Ti6MoSn (Pm-3)

This crystal was built from Nb6MoSn (Pm-3) by replacing Nb by Ti.

How was it computed?
The geometry is from r2SCAN (our DFT code, 500 eV cutoff) under symmetry constraints. Values from the hybrid HSE06 (our DFT code), PBEsol (our DFT code) and the machine-learned potential PET-MAD-S 1.6 follow a separate relaxation.

Computing times, on virtual CPUs of a shared AMD EPYC server
Method | k-points | One run
r2SCAN (our DFT code) | 7×7×7 | 39 s on 1 CPU
PBEsol (our DFT code) | 7×7×7 | 18 s on 1 CPU
r2SCAN+SOC (our DFT code) | 7×7×7 | 74 s on 1 CPU
MS1 (VASP) | 7×7×7 | not given
HSE06 (our DFT code) | 6×6×6 | 54 s on 4 CPUs
PET-MAD-S 1.6 | n/a | under 1 s on 1 CPU
One run is the wall time to compute the 8-atom cell from scratch, at fixed geometry with those k-points, plus any analysis of its bands, orbitals and charges, which differs between methods.

HSE06 tends to make a metal's bands too wide and its moments too large, so a GGA is often nearer to measurement. The density of states is a broadened average over interpolated bands, and can be 20% or more from the value at the Fermi level itself.

Where are the atoms?
data_Ti6MoSn
_symmetry_space_group_name_H-M 'Pm-3'
_symmetry_Int_Tables_number 200
_cell_length_a 5.167
_cell_length_b 5.167
_cell_length_c 5.167
_cell_angle_alpha 90
_cell_angle_beta 90
_cell_angle_gamma 90
loop_
_atom_site_label
_atom_site_fract_x
_atom_site_fract_y
_atom_site_fract_z
Ti1 0 0.5 0.2406
Mo1 0 0 0
Sn1 0.5 0.5 0.5

What does the calculation predict?
Property | r2SCAN | HSE06 | PBEsol | PET-MAD-S 1.6
Formation energy (eV/atom) | −0.113 | −0.072 | −0.143 | −0.150
Volume per atom (Å³) | 17.24 | 17.20 | 16.68 | 17.24
Bulk modulus (GPa) | n/a | 135 | n/a | 116
Density of states at E_F (states/eV per atom) | 1.72 | 1.04 | 1.82 | n/a
Highest phonon at Γ (cm⁻¹) | n/a | 313 | n/a | 294

It has no band gap in r2SCAN, and the states at the Fermi level are mainly Ti d. It has none in HSE06 either.

What is known of its stability?
At 0 K, PBEsol finds an imaginary vibration in a supercell of 64 atoms, which may only come from too few k-points, though HSE06 finds no imaginary vibration at the zone centre.